Relaxed structures: W3MoS7Se

A uniaxial stress strained W3MoS7Se along [1-100]. Positive strain is tensile. The atoms and the rest of the lattice relaxed, so that the only stress is the imposed one.

W3MoS7Se (P3m1), -0.5% uniaxial strain along [1-100], relaxed in PBE+D3(BJ) (VASP):
{"group": "Cm", "cell": {"a": 5.458, "b": 3.17, "c": 24.423, "beta": 90.0}, "sites": [["Mo", "2a", 0.1665, 0.5, 0.3705], ["S", "2a", 0.1671, 0.5, 0.1882], ["S", "2a", 0.1672, 0.5, 0.0594], ["S", "2a", 0.1672, 0.5, 0.5632], ["S", "2a", 0.1672, 0.5, 0.6919], ["S", "2a", 0.3328, 0, 0.3072], ["S", "2a", 0.3329, 0, 0.8113], ["S", "2a", 0.3329, 0, 0.94], ["Se", "2a", 0.3328, 0, 0.4414], ["W", "2a", 0.1666, 0.5, 0.8756], ["W", "2a", 0.3334, 0, 0.1238], ["W", "2a", 0.3335, 0, 0.6276]]}

W3MoS7Se (P3m1), -1% uniaxial strain along [1-100], relaxed in PBE+D3(BJ) (VASP):
{"group": "Cm", "cell": {"a": 5.43, "b": 3.174, "c": 24.439, "beta": 90.0}, "sites": [["Mo", "2a", 0.1665, 0.5, 0.3705], ["S", "2a", 0.1676, 0.5, 0.0594], ["S", "2a", 0.1676, 0.5, 0.1882], ["S", "2a", 0.1677, 0.5, 0.5631], ["S", "2a", 0.1677, 0.5, 0.692], ["S", "2a", 0.3323, 0, 0.3071], ["S", "2a", 0.3323, 0, 0.8112], ["S", "2a", 0.3323, 0, 0.9401], ["Se", "2a", 0.3324, 0, 0.4414], ["W", "2a", 0.1664, 0.5, 0.8756], ["W", "2a", 0.3335, 0, 0.1238], ["W", "2a", 0.3336, 0, 0.6276]]}

W3MoS7Se (P3m1), -1.5% uniaxial strain along [1-100], relaxed in PBE+D3(BJ) (VASP):
{"group": "Cm", "cell": {"a": 5.403, "b": 3.177, "c": 24.454, "beta": 90.0}, "sites": [["Mo", "2a", 0.1664, 0.5, 0.3705], ["S", "2a", 0.1681, 0.5, 0.0593], ["S", "2a", 0.1681, 0.5, 0.1883], ["S", "2a", 0.1682, 0.5, 0.5631], ["S", "2a", 0.1682, 0.5, 0.6921], ["S", "2a", 0.3317, 0, 0.3071], ["S", "2a", 0.3318, 0, 0.8112], ["S", "2a", 0.3318, 0, 0.9401], ["Se", "2a", 0.3319, 0, 0.4415], ["W", "2a", 0.1663, 0.5, 0.8756], ["W", "2a", 0.3336, 0, 0.1238], ["W", "2a", 0.3337, 0, 0.6276]]}

W3MoS7Se (P3m1), -1.5% uniaxial strain along [1-100], other dimensions held, relaxed in PBE+D3(BJ) (VASP):
{"group": "Cm", "cell": {"a": 5.403, "b": 3.167, "c": 24.407, "beta": 90.0}, "sites": [["Mo", "2a", 0.1666, 0.5, 0.3705], ["S", "2a", 0.1679, 0.5, 0.1884], ["S", "2a", 0.1679, 0.5, 0.0591], ["S", "2a", 0.1679, 0.5, 0.6922], ["S", "2a", 0.1679, 0.5, 0.5629], ["S", "2a", 0.3321, 0, 0.811], ["S", "2a", 0.3321, 0, 0.9403], ["S", "2a", 0.3321, 0, 0.3069], ["Se", "2a", 0.3322, 0, 0.4417], ["W", "2a", 0.1664, 0.5, 0.8756], ["W", "2a", 0.3336, 0, 0.1238], ["W", "2a", 0.3336, 0, 0.6276]]}
